Relaxed structures: Au6Ag5Cu

One point defect at a time was put into Au6Ag5Cu: Cu-on-Ag antisite (site 1 of 3); Au vacancy (next to 6 Ag, 4 Au and 2 Cu); Au interstitial. The perfect cell has 36 atoms. Its lattice was held, and the atoms relaxed.

Au6Ag5Cu (Immm), relaxed in PBEsol:
{"group": "Immm", "cell": {"a": 4.002, "b": 8.112, "c": 12.108}, "sites": [["Ag", "2d", 0, 0.5, 0], ["Ag", "4i", 0, 0, 0.3356], ["Ag", "4j", 0, 0.5, 0.3334], ["Au", "4h", 0, 0.2608, 0.5], ["Au", "8l", 0, 0.2452, 0.1647], ["Cu", "2a", 0, 0, 0]]}

A neutral Cu-on-Ag antisite (site 1 of 3) in Au6Ag5Cu (Immm), 36-atom cell, relaxed in r2SCAN:
{"group": "Immm", "cell": {"a": 8.145, "b": 12.209, "c": 12.258}, "sites": [["Ag", "4h", 0, 0.3355, 0.5], ["Ag", "4i", 0, 0, 0.1676], ["Ag", "4j", 0, 0.5, 0.3333], ["Ag", "8l", 0, 0.1651, 0.3388], ["Ag", "8l", 0, 0.3338, 0.1666], ["Au", "4e", 0.2375, 0, 0], ["Au", "8m", 0.2497, 0.5, 0.1608], ["Au", "8n", 0.2418, 0.3342, 0], ["Au", "16o", 0.2443, 0.1667, 0.1648], ["Cu", "2c", 0, 0, 0.5], ["Cu", "2d", 0, 0.5, 0], ["Cu", "4g", 0, 0.1675, 0]]}

A neutral Cu-on-Ag antisite (site 1 of 3) in Au6Ag5Cu (Immm), 36-atom cell, relaxed in PBEsol:
{"group": "Immm", "cell": {"a": 8.112, "b": 12.007, "c": 12.108}, "sites": [["Ag", "4h", 0, 0.1649, 0.5], ["Ag", "4i", 0, 0, 0.3331], ["Ag", "4j", 0, 0.5, 0.1663], ["Ag", "8l", 0, 0.1664, 0.1655], ["Ag", "8l", 0, 0.3351, 0.3381], ["Au", "4f", 0.2395, 0.5, 0], ["Au", "8m", 0.2497, 0, 0.162], ["Au", "8n", 0.2435, 0.1657, 0], ["Au", "16o", 0.2452, 0.3333, 0.1652], ["Cu", "2a", 0, 0, 0], ["Cu", "2b", 0, 0.5, 0.5], ["Cu", "4g", 0, 0.3325, 0]]}

A neutral Au vacancy (next to 6 Ag, 4 Au and 2 Cu) in Au6Ag5Cu (Immm), 36-atom cell, relaxed in r2SCAN:
{"group": "Imm2", "cell": {"a": 12.209, "b": 12.258, "c": 8.145}, "sites": [["Ag", "2a", 0, 0, 0.5004], ["Ag", "4c", 0.1699, 0.5, 0.0023], ["Ag", "4d", 0, 0.3419, 0.0076], ["Ag", "4d", 0, 0.3483, 0.4872], ["Ag", "8e", 0.1649, 0.1673, 0.4991], ["Ag", "8e", 0.1651, 0.1703, 0.0008], ["Au", "2b", 0, 0.5, 0.7433], ["Au", "4c", 0.1622, 0, 0.2376], ["Au", "4c", 0.1647, 0, 0.7634], ["Au", "4d", 0, 0.1674, 0.7543], ["Au", "4d", 0, 0.1705, 0.247], ["Au", "8e", 0.1651, 0.3384, 0.7429], ["Au", "8e", 0.1675, 0.3405, 0.2559], ["Cu", "2a", 0, 0, 0.9999], ["Cu", "4c", 0.1732, 0.5, 0.5011]]}

A neutral Au vacancy (next to 6 Ag, 4 Au and 2 Cu) in Au6Ag5Cu (Immm), 36-atom cell, relaxed in PBEsol:
{"group": "Imm2", "cell": {"a": 12.007, "b": 12.108, "c": 8.112}, "sites": [["Ag", "2a", 0, 0, 0.5002], ["Ag", "4c", 0.1693, 0.5, 0.0024], ["Ag", "4d", 0, 0.3404, 0.0061], ["Ag", "4d", 0, 0.3474, 0.4892], ["Ag", "8e", 0.1652, 0.1676, 0.4992], ["Ag", "8e", 0.1653, 0.1688, 0.0005], ["Au", "2b", 0, 0.5, 0.7442], ["Au", "4c", 0.1627, 0, 0.2395], ["Au", "4c", 0.1648, 0, 0.7612], ["Au", "4d", 0, 0.1676, 0.7533], ["Au", "4d", 0, 0.1702, 0.2474], ["Au", "8e", 0.1657, 0.3376, 0.7441], ["Au", "8e", 0.167, 0.3398, 0.255], ["Cu", "2a", 0, 0, 0.9999], ["Cu", "4c", 0.1724, 0.5, 0.5008]]}

A neutral Au interstitial in Au6Ag5Cu (Immm), 36-atom cell, relaxed in r2SCAN:
{"group": "Imm2", "cell": {"a": 12.209, "b": 12.258, "c": 8.145}, "sites": [["Ag", "2a", 0, 0, 0.2529], ["Ag", "4c", 0.1737, 0.5, 0.6495], ["Ag", "4d", 0, 0.3322, 0.1495], ["Ag", "4d", 0, 0.3525, 0.6475], ["Ag", "8e", 0.1551, 0.1544, 0.143], ["Ag", "8e", 0.1732, 0.179, 0.651], ["Au", "2a", 0, 0, 0.6468], ["Au", "2b", 0, 0.5, 0.3833], ["Au", "2b", 0, 0.5, 0.9124], ["Au", "4c", 0.1814, 0, 0.434], ["Au", "4c", 0.1888, 0, 0.8665], ["Au", "4d", 0, 0.1818, 0.4232], ["Au", "4d", 0, 0.1887, 0.8793], ["Au", "8e", 0.1653, 0.3333, 0.3929], ["Au", "8e", 0.1685, 0.3373, 0.9036], ["Cu", "2a", 0, 0, 0.9664], ["Cu", "4c", 0.1537, 0.5, 0.1468]]}

A neutral Au interstitial in Au6Ag5Cu (Immm), 36-atom cell, relaxed in PBEsol:
{"group": "Imm2", "cell": {"a": 12.007, "b": 12.108, "c": 8.112}, "sites": [["Ag", "2a", 0, 0, 0.2545], ["Ag", "4c", 0.1745, 0.5, 0.6493], ["Ag", "4d", 0, 0.3319, 0.1489], ["Ag", "4d", 0, 0.3522, 0.6473], ["Ag", "8e", 0.1544, 0.1545, 0.1427], ["Ag", "8e", 0.1745, 0.179, 0.6506], ["Au", "2a", 0, 0, 0.6495], ["Au", "2b", 0, 0.5, 0.3845], ["Au", "2b", 0, 0.5, 0.9105], ["Au", "4c", 0.1809, 0, 0.4349], ["Au", "4c", 0.1884, 0, 0.8658], ["Au", "4d", 0, 0.1808, 0.4251], ["Au", "4d", 0, 0.1877, 0.877], ["Au", "8e", 0.1651, 0.333, 0.3936], ["Au", "8e", 0.1684, 0.337, 0.9022], ["Cu", "2a", 0, 0, 0.9715], ["Cu", "4c", 0.1532, 0.5, 0.1465]]}
